Relaxed structures: Rb2LiAlH6

In Rb2LiAlH6, every Rb atom was replaced by K, Cs or Tl. Each began in the structure of Rb2LiAlH6, and the atoms and the lattice relaxed within its symmetry.

Rb2LiAlH6 (Fm-3m), relaxed in HSE06 (VASP):
{"group": "Fm-3m", "cell": {"a": 8.065}, "sites": [["Al", "4b", 0, 0, 0.5], ["H", "24e", 0, 0, 0.2778], ["Li", "4a", 0, 0, 0], ["Rb", "8c", 0.25, 0.25, 0.25]]}

Rb2LiAlH6 (Fm-3m), relaxed in LDA (GPAW):
{"group": "Fm-3m", "cell": {"a": 7.852}, "sites": [["Al", "4b", 0, 0, 0.5], ["H", "24e", 0, 0, 0.2726], ["Li", "4a", 0, 0, 0], ["Rb", "8c", 0.25, 0.25, 0.25]]}

Rb2LiAlH6 (Fm-3m), relaxed in LAK (VASP):
{"group": "Fm-3m", "cell": {"a": 8.105}, "sites": [["Al", "4b", 0, 0, 0.5], ["H", "24e", 0, 0, 0.2786], ["Li", "4a", 0, 0, 0], ["Rb", "8c", 0.25, 0.25, 0.25]]}

K2LiAlH6 (Fm-3m), relaxed in HSE06 (VASP):
{"group": "Fm-3m", "cell": {"a": 7.786}, "sites": [["Al", "4b", 0, 0, 0.5], ["H", "24e", 0, 0, 0.2717], ["K", "8c", 0.25, 0.25, 0.25], ["Li", "4a", 0, 0, 0]]}

K2LiAlH6 (Fm-3m), relaxed in LAK (VASP):
{"group": "Fm-3m", "cell": {"a": 7.778}, "sites": [["Al", "4b", 0, 0, 0.5], ["H", "24e", 0, 0, 0.2717], ["K", "8c", 0.25, 0.25, 0.25], ["Li", "4a", 0, 0, 0]]}

Cs2LiAlH6 (Fm-3m), unstable to distortion according to a learned potential, relaxed in HSE06 (VASP):
{"group": "Fm-3m", "cell": {"a": 8.427}, "sites": [["Al", "4b", 0, 0, 0.5], ["Cs", "8c", 0.25, 0.25, 0.25], ["H", "24e", 0, 0, 0.286], ["Li", "4a", 0, 0, 0]]}

Cs2LiAlH6 (Fm-3m), unstable to distortion according to a learned potential, relaxed in r2SCAN (VASP):
{"group": "Fm-3m", "cell": {"a": 8.445}, "sites": [["Al", "4b", 0, 0, 0.5], ["Cs", "8c", 0.25, 0.25, 0.25], ["H", "24e", 0, 0, 0.2869], ["Li", "4a", 0, 0, 0]]}

Cs2LiAlH6 (Fm-3m), unstable to distortion according to a learned potential, relaxed in LAK (VASP):
{"group": "Fm-3m", "cell": {"a": 8.535}, "sites": [["Al", "4b", 0, 0, 0.5], ["Cs", "8c", 0.25, 0.25, 0.25], ["H", "24e", 0, 0, 0.2884], ["Li", "4a", 0, 0, 0]]}

Tl2LiAlH6 (Fm-3m), relaxed in PBEsol (VASP):
{"group": "Fm-3m", "cell": {"a": 7.771}, "sites": [["Al", "4b", 0, 0, 0.5], ["H", "24e", 0, 0, 0.2711], ["Li", "4a", 0, 0, 0], ["Tl", "8c", 0.25, 0.25, 0.25]]}

Tl2LiAlH6 (Fm-3m), relaxed in r2SCAN (VASP):
{"group": "Fm-3m", "cell": {"a": 7.877}, "sites": [["Al", "4b", 0, 0, 0.5], ["H", "24e", 0, 0, 0.2751], ["Li", "4a", 0, 0, 0], ["Tl", "8c", 0.25, 0.25, 0.25]]}

Tl2LiAlH6 (Fm-3m), relaxed in LDA (GPAW):
{"group": "Fm-3m", "cell": {"a": 7.669}, "sites": [["Al", "4b", 0, 0, 0.5], ["H", "24e", 0, 0, 0.2695], ["Li", "4a", 0, 0, 0], ["Tl", "8c", 0.25, 0.25, 0.25]]}

Tl2LiAlH6 (Fm-3m), relaxed in LAK (VASP):
{"group": "Fm-3m", "cell": {"a": 8.056}, "sites": [["Al", "4b", 0, 0, 0.5], ["H", "24e", 0, 0, 0.2788], ["Li", "4a", 0, 0, 0], ["Tl", "8c", 0.25, 0.25, 0.25]]}

Cs2LiAlH6 (Fm-3m), held on the lattice of Rb2LiAlH6, relaxed in HSE06 (VASP):
{"group": "Fm-3m", "cell": {"a": 8.065}, "sites": [["Al", "4b", 0, 0, 0.5], ["Cs", "8c", 0.25, 0.25, 0.25], ["H", "24e", 0, 0, 0.2798], ["Li", "4a", 0, 0, 0]]}

Cs2LiAlH6 (Fm-3m), held on the lattice of Rb2LiAlH6, relaxed in PBEsol (VASP):
{"group": "Fm-3m", "cell": {"a": 7.973}, "sites": [["Al", "4b", 0, 0, 0.5], ["Cs", "8c", 0.25, 0.25, 0.25], ["H", "24e", 0, 0, 0.2765], ["Li", "4a", 0, 0, 0]]}

Cs2LiAlH6 (Fm-3m), held on the lattice of Rb2LiAlH6, relaxed in r2SCAN (VASP):
{"group": "Fm-3m", "cell": {"a": 8.058}, "sites": [["Al", "4b", 0, 0, 0.5], ["Cs", "8c", 0.25, 0.25, 0.25], ["H", "24e", 0, 0, 0.2803], ["Li", "4a", 0, 0, 0]]}

Cs2LiAlH6 (Fm-3m), held on the lattice of Rb2LiAlH6, relaxed in LAK (VASP):
{"group": "Fm-3m", "cell": {"a": 8.105}, "sites": [["Al", "4b", 0, 0, 0.5], ["Cs", "8c", 0.25, 0.25, 0.25], ["H", "24e", 0, 0, 0.2812], ["Li", "4a", 0, 0, 0]]}
